Relaxed structures: MnCu2TeO6

One point defect at a time was put into MnCu2TeO6: Mn-on-Te antisite; O interstitial; H interstitial. The perfect cell has 40 atoms. Its lattice was held, and the atoms relaxed.

A neutral Mn-on-Te antisite in MnCu2TeO6 (R3), 40-atom cell, spin-polarized, relaxed in PBEsol (doubtful):
{"group": "R3", "cell": {"a": 10.437, "c": 13.547}, "sites": [["Cu", "3a", 0, 0, 0.0059], ["Cu", "3a", 0, 0, 0.5007], ["Cu", "9b", 0.0147, 0.5055, 0.0076], ["Cu", "9b", 0.1679, 0.8297, 0.886], ["Mn", "3a", 0, 0, 0.3011], ["Mn", "3a", 0, 0, 0.8059], ["Mn", "9b", 0.002, 0.5018, 0.8019], ["O", "9b", 0.0026, 0.3687, 0.8968], ["O", "9b", 0.0064, 0.8622, 0.8928], ["O", "9b", 0.0068, 0.1628, 0.7297], ["O", "9b", 0.009, 0.6668, 0.733], ["O", "9b", 0.0172, 0.1866, 0.0656], ["O", "9b", 0.0176, 0.8519, 0.2372], ["O", "9b", 0.1604, 0.68, 0.2302], ["O", "9b", 0.1626, 0.0213, 0.4038], ["Te", "9b", 0.0122, 0.5075, 0.3119]]}
